Relaxed structures: Ge2Bi2S2Te3

In Ge2Bi2S2Te3, every Bi atom was replaced by Sc, As or Sb. Each began in the structure of Ge2Bi2S2Te3, and the atoms and the lattice relaxed within its symmetry.

Ge2Bi2S2Te3 (R3m), relaxed in rev-vdW-DF2 (CP2K):
{"group": "R3m", "cell": {"a": 4.209, "c": 52.148}, "sites": [["Bi", "3a", 0, 0, 0.098], ["Bi", "3a", 0, 0, 0.6807], ["Ge", "3a", 0, 0, 0.5116], ["Ge", "3a", 0, 0, 0.9189], ["S", "3a", 0, 0, 0.6041], ["S", "3a", 0, 0, 0.9883], ["Te", "3a", 0, 0, 0.2069], ["Te", "3a", 0, 0, 0.3903], ["Te", "3a", 0, 0, 0.8013]]}

Ge2Sc2S2Te3 (R3m), relaxed in rVV10 (our DFT code):
{"group": "R3m", "cell": {"a": 4.175, "c": 47.417}, "sites": [["Ge", "3a", 0, 0, 0.0745], ["Ge", "3a", 0, 0, 0.4896], ["S", "3a", 0, 0, 0.0049], ["S", "3a", 0, 0, 0.3864], ["Sc", "3a", 0, 0, 0.3273], ["Sc", "3a", 0, 0, 0.9082], ["Te", "3a", 0, 0, 0.2065], ["Te", "3a", 0, 0, 0.6122], ["Te", "3a", 0, 0, 0.7906]]}

Ge2As2S2Te3 (R3m), unstable to distortion according to a learned potential, relaxed in rVV10 (our DFT code):
{"group": "R3m", "cell": {"a": 4.008, "c": 51.895}, "sites": [["As", "3a", 0, 0, 0.3146], ["As", "3a", 0, 0, 0.906], ["Ge", "3a", 0, 0, 0.08], ["Ge", "3a", 0, 0, 0.4922], ["S", "3a", 0, 0, 0.0035], ["S", "3a", 0, 0, 0.3923], ["Te", "3a", 0, 0, 0.2063], ["Te", "3a", 0, 0, 0.6095], ["Te", "3a", 0, 0, 0.7954]]}

Ge2Sb2S2Te3 (R3m), relaxed in rVV10 (our DFT code):
{"group": "R3m", "cell": {"a": 4.154, "c": 52.392}, "sites": [["Ge", "3a", 0, 0, 0.0809], ["Ge", "3a", 0, 0, 0.4894], ["S", "3a", 0, 0, 0.0087], ["S", "3a", 0, 0, 0.395], ["Sb", "3a", 0, 0, 0.3178], ["Sb", "3a", 0, 0, 0.9033], ["Te", "3a", 0, 0, 0.2011], ["Te", "3a", 0, 0, 0.6097], ["Te", "3a", 0, 0, 0.794]]}

Ge2Sb2S2Te3 (R3m), relaxed in rev-vdW-DF2 (CP2K):
{"group": "R3m", "cell": {"a": 4.135, "c": 52.139}, "sites": [["Ge", "3a", 0, 0, 0.0811], ["Ge", "3a", 0, 0, 0.4895], ["S", "3a", 0, 0, 0.0095], ["S", "3a", 0, 0, 0.3949], ["Sb", "3a", 0, 0, 0.3178], ["Sb", "3a", 0, 0, 0.9032], ["Te", "3a", 0, 0, 0.2007], ["Te", "3a", 0, 0, 0.6098], ["Te", "3a", 0, 0, 0.7937]]}
